Crystal record: SnGeSiN4 (Imma)

The starting structure is that of Ge3N4 (Fd-3m), with 1/3 of the Ge replaced by Si and 1/3 of the Ge replaced by Sn in one ordered arrangement.

Our DFT code relaxed the cell in r2SCAN, with our DFT code's soft PAW datasets, plane waves to 500 eV, Gaussian smearing of 0.02 eV. That geometry also served for the hybrid HSE06 (VASP).

Computing times, on virtual CPUs of a shared AMD EPYC server
Method | k-points | One run
r2SCAN (our DFT code) | 5×5×5 | 39 s on 1 CPU
SCAN (VASP) | 5×5×5 | not given
MS0 (VASP) | 5×5×5 | not given
HSE06 (VASP) | 3×3×3 | not given
One run is the wall time to compute the 14-atom cell from scratch, at fixed geometry with those k-points, plus any analysis of its bands, orbitals and charges, which differs between methods.

For the thermal conductivity, force constants were fitted to randomly displaced supercells, with k-meshes of their own, for the phonons' Boltzmann equation with three-phonon, four-phonon and isotope scattering. The crystal is perfect, ordered and at its 0 K volume, and conduction and scattering by electrons are left out. With r2SCAN or PBEsol, half of about 90 measured crystals came within a fifth and nine in ten within a factor of 2, not counting the softest and most anharmonic, for which no value is given. A random alloy can conduct several times less than an ordered one, and tens of times less if its masses differ widely. A learned potential lacks long-range dipole forces, and is typically 10 to 25% from DFT.

{"space_group": "Imma (No. 74)", "abc_angstrom": [5.894, 5.922, 8.33], "angles": [90, 90, 90], "sites": [["N", "8h", 0, 0.0084, 0.2556], ["N", "8i", 0.2567, 0.25, 0.0074], ["Si", "4e", 0, 0.25, 0.619], ["Ge", "4c", 0.25, 0.25, 0.25], ["Sn", "4a", 0, 0, 0]]}

Property | Method and value
Band gap (eV) | r2SCAN gives 1.42, HSE06 gives 2.20
Formation energy (eV/atom) | r2SCAN gives −0.174
Volume per atom (Å³) | r2SCAN gives 10.39
Mean lattice thermal conductivity at 300 K (W/(m K)) | r2SCAN gives 23.6

In r2SCAN the gap is direct; the valence edge is mainly N p; the conduction edge is mainly Ge s and Si p. Local-orbital PBEsol in the program SIESTA disagrees on the band gap, giving 0.85 eV.

At 0 K, r2SCAN finds no imaginary vibration at the zone centre.